Relaxed structures: PtAg3

The outermost plane of Ag on both faces of a (11-20) film of PtAg3 was replaced by Mg, Cu or Au. The film has 24 atoms in its cell. They relaxed, at the in-plane lattice that an earlier step gave it.

A (11-20) film of PtAg3, about 8 Å thick ({110} on the underlying cubic axes), relaxed in PBEsol:
24
Lattice="9.5492 0 0 -0.8244 4.7892 0 0 0 20.0143" pbc="T T F"
Ag 4.775 0 6.489
Ag 2.087 1.219 6.494
Ag 6.638 3.57 6.494
Pt -0.412 2.395 6.768
Ag 6.95 1.135 7.823
Ag 4.362 2.395 7.793
Ag 1.775 3.654 7.823
Pt 0 0 7.958
Ag 4.775 0 9.297
Ag 2.182 1.253 9.303
Ag 6.543 3.536 9.303
Pt -0.412 2.395 9.358
Pt 0 0 10.656
Ag 6.955 1.141 10.711
Ag 4.362 2.395 10.718
Ag 1.77 3.648 10.711
Pt -0.412 2.395 12.056
Ag 4.775 0 12.222
Ag 2.187 1.26 12.192
Ag 6.538 3.53 12.192
Pt 0 0 13.246
Ag 7.05 1.176 13.52
Ag 4.362 2.395 13.525
Ag 1.675 3.613 13.52

A (11-20) film of PtAg3, about 8 Å thick ({110} on the underlying cubic axes), relaxed in r2SCAN:
24
Lattice="9.5492 0 0 -0.8244 4.7892 0 0 0 20.0143" pbc="T T F"
Ag 4.775 0 6.385
Ag 2.079 1.21 6.403
Ag 6.645 3.579 6.403
Pt -0.412 2.395 6.737
Ag 4.362 2.395 7.721
Ag 6.939 1.13 7.773
Ag 1.786 3.659 7.773
Pt 0 0 7.946
Ag 4.775 0 9.273
Ag 2.19 1.262 9.283
Pt -0.412 2.395 9.348
Ag 6.534 3.527 9.283
Pt 0 0 10.666
Ag 6.947 1.133 10.731
Ag 4.362 2.395 10.742
Ag 1.778 3.657 10.731
Pt -0.412 2.395 12.068
Ag 2.198 1.265 12.242
Ag 6.527 3.525 12.242
Ag 4.775 0 12.293
Pt 0 0 13.277
Ag 7.058 1.184 13.611
Ag 4.362 2.395 13.629
Ag 1.667 3.605 13.611

A (11-20) film of PtAg3, about 8 Å thick ({110} on the underlying cubic axes), with Mg for the outermost Ag, relaxed in PBEsol:
24
Lattice="9.5492 0 0 -0.8244 4.7892 0 0 0 20.0323" pbc="T T F"
Mg 1.826 1.134 6.406
Mg 6.898 3.655 6.406
Mg 4.775 0 6.462
Pt -0.412 2.395 6.748
Ag 4.362 2.395 7.709
Ag 6.934 1.151 7.813
Ag 1.791 3.638 7.813
Pt 0 0 7.969
Ag 4.775 0 9.311
Ag 2.203 1.251 9.299
Ag 6.521 3.538 9.299
Pt -0.412 2.395 9.374
Pt 0 0 10.658
Ag 6.934 1.144 10.733
Ag 4.362 2.395 10.722
Ag 1.791 3.646 10.733
Pt -0.412 2.395 12.063
Ag 2.204 1.244 12.219
Ag 6.521 3.545 12.219
Ag 4.775 0 12.324
Pt 0 0 13.285
Mg 7.311 1.26 13.626
Mg 4.362 2.395 13.57
Mg 1.414 3.529 13.626

A (11-20) film of PtAg3, about 8 Å thick ({110} on the underlying cubic axes), with Mg for the outermost Ag, relaxed in r2SCAN:
24
Lattice="9.5492 0 0 -0.8244 4.7892 0 0 0 20.0323" pbc="T T F"
Mg 1.786 1.096 6.327
Mg 6.939 3.693 6.327
Mg 4.775 0 6.373
Pt -0.412 2.395 6.711
Ag 4.362 2.395 7.624
Ag 6.919 1.149 7.756
Ag 1.806 3.64 7.756
Pt 0 0 7.949
Ag 4.775 0 9.283
Ag 2.212 1.259 9.283
Ag 6.513 3.53 9.283
Pt -0.412 2.395 9.364
Pt 0 0 10.669
Ag 6.925 1.135 10.75
Ag 4.362 2.395 10.749
Ag 1.8 3.654 10.75
Pt -0.412 2.395 12.083
Ag 2.218 1.246 12.277
Ag 6.507 3.544 12.277
Ag 4.775 0 12.408
Pt 0 0 13.322
Mg 7.351 1.299 13.706
Mg 4.362 2.395 13.66
Mg 1.374 3.491 13.706

A (11-20) film of PtAg3, about 8 Å thick ({110} on the underlying cubic axes), with Cu for the outermost Ag, relaxed in PBEsol:
24
Lattice="9.5492 0 0 -0.8244 4.7892 0 0 0 20.0323" pbc="T T F"
Cu 4.775 0 6.766
Cu 1.946 1.279 6.791
Pt -0.412 2.395 6.797
Cu 6.779 3.51 6.791
Ag 6.928 1.069 7.748
Ag 4.362 2.395 7.695
Ag 1.797 3.72 7.748
Pt 0 0 7.962
Ag 4.775 0 9.315
Ag 2.192 1.291 9.339
Ag 6.533 3.499 9.339
Pt -0.412 2.395 9.368
Pt 0 0 10.664
Ag 6.945 1.104 10.693
Ag 4.362 2.395 10.717
Ag 1.78 3.685 10.693
Pt -0.412 2.395 12.07
Ag 4.775 0 12.337
Ag 2.209 1.325 12.284
Ag 6.516 3.464 12.284
Pt 0 0 13.236
Cu 7.191 1.116 13.241
Cu 1.534 3.673 13.241
Cu 4.362 2.395 13.266

A (11-20) film of PtAg3, about 8 Å thick ({110} on the underlying cubic axes), with Cu for the outermost Ag, relaxed in r2SCAN:
24
Lattice="9.5492 0 0 -0.8244 4.7892 0 0 0 20.0323" pbc="T T F"
Cu 4.775 0 6.687
Cu 1.94 1.278 6.736
Cu 6.784 3.511 6.736
Pt -0.412 2.395 6.771
Ag 4.362 2.395 7.606
Ag 6.917 1.057 7.69
Ag 1.808 3.732 7.69
Pt 0 0 7.952
Ag 4.775 0 9.28
Ag 2.205 1.309 9.317
Ag 6.52 3.48 9.317
Pt -0.412 2.395 9.361
Pt 0 0 10.672
Ag 6.932 1.085 10.716
Ag 1.793 3.704 10.716
Ag 4.362 2.395 10.752
Pt -0.412 2.395 12.081
Ag 2.22 1.337 12.342
Ag 6.505 3.452 12.342
Ag 4.775 0 12.426
Pt 0 0 13.261
Cu 7.197 1.116 13.296
Cu 4.362 2.395 13.345
Cu 1.528 3.673 13.296

A (11-20) film of PtAg3, about 8 Å thick ({110} on the underlying cubic axes), with Au for the outermost Ag, relaxed in PBEsol:
24
Lattice="9.5492 0 0 -0.8244 4.7892 0 0 0 20.0323" pbc="T T F"
Au 4.775 0 6.503
Au 2.104 1.203 6.53
Au 6.621 3.586 6.53
Pt -0.412 2.395 6.753
Ag 6.947 1.152 7.832
Ag 4.362 2.395 7.783
Ag 1.778 3.637 7.832
Pt 0 0 7.969
Ag 4.775 0 9.324
Ag 2.18 1.243 9.33
Ag 6.545 3.547 9.33
Pt -0.412 2.395 9.362
Pt 0 0 10.671
Ag 6.957 1.152 10.703
Ag 4.362 2.395 10.709
Ag 1.768 3.637 10.703
Pt -0.412 2.395 12.063
Ag 4.775 0 12.249
Ag 2.19 1.243 12.2
Ag 6.535 3.547 12.2
Pt 0 0 13.279
Au 7.033 1.192 13.502
Au 4.362 2.395 13.529
Au 1.692 3.598 13.502

A (11-20) film of PtAg3, about 8 Å thick ({110} on the underlying cubic axes), with Au for the outermost Ag, relaxed in r2SCAN:
24
Lattice="9.5492 0 0 -0.8244 4.7892 0 0 0 20.0323" pbc="T T F"
Au 4.775 0 6.398
Au 2.098 1.199 6.447
Au 6.627 3.591 6.447
Pt -0.412 2.395 6.721
Ag 4.362 2.395 7.719
Ag 6.936 1.145 7.791
Ag 1.789 3.644 7.791
Pt 0 0 7.966
Ag 4.775 0 9.305
Ag 2.188 1.253 9.311
Pt -0.412 2.395 9.347
Ag 6.537 3.537 9.311
Pt 0 0 10.686
Ag 6.949 1.142 10.722
Ag 4.362 2.395 10.727
Ag 1.776 3.647 10.722
Pt -0.412 2.395 12.066
Ag 2.201 1.249 12.241
Ag 6.524 3.54 12.241
Ag 4.775 0 12.313
Pt 0 0 13.311
Au 7.04 1.196 13.586
Au 4.362 2.395 13.634
Au 1.685 3.593 13.586
